Relaxed structures: CaLa2ZrO6

In CaLa2ZrO6, every La atom was replaced by Al or Sc. Each began in the structure of CaLa2ZrO6, and the atoms and the lattice relaxed within its symmetry.

CaLa2ZrO6 (R3), relaxed in r2SCAN:
{"group": "R3", "cell": {"a": 5.932, "c": 14.763}, "sites": [["Ca", "3a", 0, 0, 0.9993], ["La", "3a", 0, 0, 0.2704], ["La", "3a", 0, 0, 0.7691], ["O", "9b", 0.0613, 0.3345, 0.5624], ["O", "9b", 0.0745, 0.6969, 0.0679], ["Zr", "3a", 0, 0, 0.4961]]}

CaSc2ZrO6 (R3), relaxed in r2SCAN:
{"group": "R3", "cell": {"a": 5.476, "c": 14.448}, "sites": [["Ca", "3a", 0, 0, 0.9899], ["O", "9b", 0.0236, 0.3503, 0.7794], ["O", "9b", 0.0767, 0.7132, 0.2738], ["Sc", "3a", 0, 0, 0.2101], ["Sc", "3a", 0, 0, 0.7123], ["Zr", "3a", 0, 0, 0.5022]]}

CaSc2ZrO6 (R3), relaxed in PBEsol:
{"group": "R3", "cell": {"a": 5.452, "c": 14.358}, "sites": [["Ca", "3a", 0, 0, 0.9896], ["O", "9b", 0.0245, 0.3512, 0.7793], ["O", "9b", 0.0768, 0.7131, 0.274], ["Sc", "3a", 0, 0, 0.2102], ["Sc", "3a", 0, 0, 0.7125], ["Zr", "3a", 0, 0, 0.5021]]}
